Crystal record: NiAg3Cu2Al8 (Pm)

This crystal was derived from Ag2CuAl4 (R3m; itself made from Al by substitution) by replacing 25% of the Ag by Ni in an ordered pattern.

How was it computed?
Structure relaxed by PBEsol in our DFT code. Relaxed separately: the hybrid HSE06 (our DFT code) and the machine-learned potential SevenNet-0.

Computing times, on virtual CPUs of a shared AMD EPYC server
Method | k-points | One run
PBEsol (our DFT code) | 12×7×2 | 95 s on 1 CPU
r2SCAN (VASP) | 12×7×2 | not given
mBEEF (VASP) | 12×7×2 | not given
HSE06 (our DFT code) | 11×7×2 | 91 s on 6 CPUs
SevenNet-0 | n/a | under 1 s on 1 CPU
One run is the wall time to compute the 14-atom cell from scratch, at fixed geometry with those k-points, plus any analysis of its bands, orbitals and charges, which differs between methods.

The properties listed below are for a state with no moment on Ni. HSE06 tends to make a metal's bands too wide and its moments too large, so a GGA is often nearer to measurement. The density of states is a broadened average over interpolated bands, and can be 20% or more from the value at the Fermi level itself.

Where are the atoms?
The crystal is monoclinic (Pm). Its primitive cell in extended XYZ format, in Å:
14
Lattice="2.8411 0 0 0 4.9823 -0.0138 0 -1.7017 14.6507" pbc="T T T"
Al 0 3.32 1.997
Al 1.421 0.822 1.943
Al 1.421 4.208 4.269
Al 0 1.592 4.178
Al 0 3.371 8.293
Al 1.421 0.747 8.182
Al 0 -0.049 12.751
Al 1.421 2.44 12.711
Cu 0 4.942 0.015
Cu 1.421 2.507 0.036
Ni 0 -0.01 6.236
Ag 1.421 2.483 6.225
Ag 1.421 -0.848 10.516
Ag 0 1.633 10.449

What does the calculation predict?
Method | Formation energy (eV/atom) | Volume per atom (Å³) | Bulk modulus (GPa) | Density of states within 0.4 eV of E_F (states/eV per atom)
PBEsol | −0.116 | 14.81 | n/a | 0.35
HSE06 | −0.103 | 15.17 | n/a | 0.27
SevenNet-0 | −0.133 | 15.66 | 59 | n/a

It has no band gap in PBEsol. It has none in HSE06 either. The force field EAM disagrees on the bulk modulus, giving 109 GPa.

What is known of its stability?
At 0 K, SevenNet-0 finds it unstable, with imaginary vibration in a supercell of 56 atoms (down to 26i cm⁻¹). Its PBEsol energy of mixing from Ag2CuAl4 and Ni2CuAl4 in the R3m structure is +13 meV/atom.